Relaxed structures: MnFe2CoNi2

A uniaxial stress strained MnFe2CoNi2 along [010]. Positive strain is tensile. Indices refer to the conventional cell of the ordered crystal (P2/m). The atoms and the rest of the lattice relaxed, so that the only stress is the imposed one.

MnFe2CoNi2 (P2/m), -0.8% uniaxial strain along [010], spin-polarized, relaxed in PBE (VASP):
{"group": "P2/m", "cell": {"a": 4.181, "b": 2.739, "c": 6.252, "beta": 102.12}, "sites": [["Co", "1e", 0.5, 0.5, 0], ["Fe", "2m", 0.3742, 0, 0.6616], ["Mn", "1a", 0, 0, 0], ["Ni", "2n", 0.1203, 0.5, 0.3314]]}

MnFe2CoNi2 (P2/m), +0.8% uniaxial strain along [010], spin-polarized, relaxed in PBE (VASP):
{"group": "P2/m", "cell": {"a": 4.154, "b": 2.784, "c": 6.223, "beta": 102.42}, "sites": [["Co", "1e", 0.5, 0.5, 0], ["Fe", "2m", 0.373, 0, 0.6615], ["Mn", "1a", 0, 0, 0], ["Ni", "2n", 0.1207, 0.5, 0.3311]]}

MnFe2CoNi2 (P2/m), +1.6% uniaxial strain along [010], spin-polarized, relaxed in PBE (VASP):
{"group": "P2/m", "cell": {"a": 4.141, "b": 2.806, "c": 6.209, "beta": 102.54}, "sites": [["Co", "1e", 0.5, 0.5, 0], ["Fe", "2m", 0.3722, 0, 0.6615], ["Mn", "1a", 0, 0, 0], ["Ni", "2n", 0.1212, 0.5, 0.3309]]}

MnFe2CoNi2 (P2/m), +1.6% uniaxial strain along [010], other dimensions held, spin-polarized, relaxed in PBE (VASP):
{"group": "P2/m", "cell": {"a": 4.167, "b": 2.806, "c": 6.237, "beta": 102.28}, "sites": [["Co", "1e", 0.5, 0.5, 0], ["Fe", "2m", 0.3724, 0, 0.6618], ["Mn", "1a", 0, 0, 0], ["Ni", "2n", 0.1214, 0.5, 0.3312]]}
